Relaxed structures: ZrZn2

In ZrZn2, every Zr atom was replaced by Mg or Hf. Each began in the structure of ZrZn2, and the atoms and the lattice relaxed within its symmetry.

ZrZn2 (Fd-3m), relaxed in PBE (VASP):
{"group": "Fd-3m", "origin": 2, "cell": {"a": 7.399}, "sites": [["Zn", "16c", 0, 0, 0], ["Zr", "8b", 0.125, 0.125, 0.625]]}

MgZn2 (Fd-3m), relaxed in PBE (VASP):
{"group": "Fd-3m", "origin": 2, "cell": {"a": 7.375}, "sites": [["Mg", "8b", 0.125, 0.125, 0.625], ["Zn", "16c", 0, 0, 0]]}

HfZn2 (Fd-3m), relaxed in PBE (VASP):
{"group": "Fd-3m", "origin": 2, "cell": {"a": 7.346}, "sites": [["Hf", "8b", 0.125, 0.125, 0.625], ["Zn", "16c", 0, 0, 0]]}
